Relaxed structures: Co2AgAl

A uniaxial stress strained Co2AgAl along [1-100]. Positive strain is tensile. The atoms and the rest of the lattice relaxed, so that the only stress is the imposed one.

Co2AgAl (P3m1), spin-polarized, relaxed in HSE06:
{"group": "P3m1", "cell": {"a": 2.795, "c": 8.472}, "sites": [["Ag", "1b", "1/3", "2/3", 0.5004], ["Al", "1a", 0, 0, 0.7689], ["Co", "1b", "1/3", "2/3", 0.0034], ["Co", "1c", "2/3", "1/3", 0.2274]]}

Co2AgAl (P3m1), -1% uniaxial strain along [1-100], spin-polarized, relaxed in r2SCAN:
{"group": "Cm", "cell": {"a": 4.648, "b": 2.724, "c": 8.451, "beta": 90.08}, "sites": [["Ag", "2a", 0.4988, 0.5, 0.4963], ["Al", "2a", 0.1636, 0.5, 0.7719], ["Co", "2a", 0.0005, 0, 0.0068], ["Co", "2a", 0.3371, 0, 0.225]]}

Co2AgAl (P3m1), -1% uniaxial strain along [1-100], spin-polarized, relaxed in PBEsol:
{"group": "Cm", "cell": {"a": 4.627, "b": 2.714, "c": 8.306, "beta": 90.05}, "sites": [["Ag", "2a", 0.4995, 0.5, 0.5042], ["Al", "2a", 0.1635, 0.5, 0.2266], ["Co", "2a", 0.3378, 0, 0.7753], ["Co", "2a", 0.4992, 0.5, 0.994]]}

Co2AgAl (P3m1), -1% uniaxial strain along [1-100], spin-polarized, relaxed in HSE06:
{"group": "Cm", "cell": {"a": 4.793, "b": 2.808, "c": 8.486, "beta": 90.05}, "sites": [["Ag", "2a", 0.4996, 0.5, 0.4996], ["Al", "2a", 0.1638, 0.5, 0.2311], ["Co", "2a", 0.337, 0, 0.7725], ["Co", "2a", 0.4996, 0.5, 0.9968]]}

Co2AgAl (P3m1), +1% uniaxial strain along [1-100], spin-polarized, relaxed in r2SCAN:
{"group": "Cm", "cell": {"a": 4.742, "b": 2.699, "c": 8.416, "beta": 90.06}, "sites": [["Ag", "2a", 0.4992, 0.5, 0.4964], ["Al", "2a", 0.3306, 0, 0.7718], ["Co", "2a", 0.0002, 0, 0.0069], ["Co", "2a", 0.1699, 0.5, 0.2249]]}

Co2AgAl (P3m1), +1% uniaxial strain along [1-100], spin-polarized, relaxed in PBEsol:
{"group": "Cm", "cell": {"a": 4.72, "b": 2.684, "c": 8.28, "beta": 90.04}, "sites": [["Ag", "2a", 0.4996, 0.5, 0.5041], ["Al", "2a", 0.3306, 0, 0.2267], ["Co", "2a", 0.1705, 0.5, 0.7753], ["Co", "2a", 0.4993, 0.5, 0.9939]]}

Co2AgAl (P3m1), +1% uniaxial strain along [1-100], spin-polarized, relaxed in HSE06:
{"group": "Cm", "cell": {"a": 4.89, "b": 2.783, "c": 8.46, "beta": 90.05}, "sites": [["Ag", "2a", 0.4995, 0.5, 0.4996], ["Al", "2a", 0.3309, 0, 0.2312], ["Co", "2a", 0.17, 0.5, 0.7728], ["Co", "2a", 0.4996, 0.5, 0.9965]]}

Co2AgAl (P3m1), +2% uniaxial strain along [1-100], spin-polarized, relaxed in r2SCAN:
{"group": "Cm", "cell": {"a": 4.789, "b": 2.69, "c": 8.394, "beta": 90.1}, "sites": [["Ag", "2a", 0.4984, 0.5, 0.4964], ["Al", "2a", 0.3284, 0, 0.7718], ["Co", "2a", 0.0004, 0, 0.0069], ["Co", "2a", 0.1728, 0.5, 0.2248]]}

Co2AgAl (P3m1), +2% uniaxial strain along [1-100], spin-polarized, relaxed in PBEsol:
{"group": "Cm", "cell": {"a": 4.767, "b": 2.674, "c": 8.261, "beta": 90.08}, "sites": [["Ag", "2a", 0.4992, 0.5, 0.5041], ["Al", "2a", 0.3283, 0, 0.2266], ["Co", "2a", 0.1736, 0.5, 0.7753], ["Co", "2a", 0.4989, 0.5, 0.994]]}

Co2AgAl (P3m1), +2% uniaxial strain along [1-100], spin-polarized, relaxed in HSE06:
{"group": "Cm", "cell": {"a": 4.938, "b": 2.773, "c": 8.445, "beta": 90.11}, "sites": [["Ag", "2a", 0.4991, 0.5, 0.4996], ["Al", "2a", 0.3291, 0, 0.2312], ["Co", "2a", 0.1724, 0.5, 0.773], ["Co", "2a", 0.4994, 0.5, 0.9963]]}

Co2AgAl (P3m1), +2% uniaxial strain along [1-100], other dimensions held, spin-polarized, relaxed in r2SCAN:
{"group": "Cm", "cell": {"a": 4.789, "b": 2.711, "c": 8.434, "beta": 90.0}, "sites": [["Ag", "2a", 0.4985, 0.5, 0.5037], ["Al", "2a", 0.33, 0, 0.2279], ["Co", "2a", 0.0004, 0, 0.9929], ["Co", "2a", 0.171, 0.5, 0.7755]]}

Co2AgAl (P3m1), +2% uniaxial strain along [1-100], other dimensions held, spin-polarized, relaxed in PBEsol:
{"group": "Cm", "cell": {"a": 4.767, "b": 2.698, "c": 8.294, "beta": 90.0}, "sites": [["Ag", "2a", 0.4994, 0.5, 0.5043], ["Al", "2a", 0.3298, 0, 0.2264], ["Co", "2a", 0.1716, 0.5, 0.7757], ["Co", "2a", 0.4992, 0.5, 0.9936]]}

Co2AgAl (P3m1), +2% uniaxial strain along [1-100], other dimensions held, spin-polarized, relaxed in HSE06:
{"group": "Cm", "cell": {"a": 4.938, "b": 2.795, "c": 8.472, "beta": 90.0}, "sites": [["Ag", "2a", 0.4994, 0.5, 0.4995], ["Al", "2a", 0.33, 0, 0.231], ["Co", "2a", 0.1712, 0.5, 0.7733], ["Co", "2a", 0.4994, 0.5, 0.9962]]}
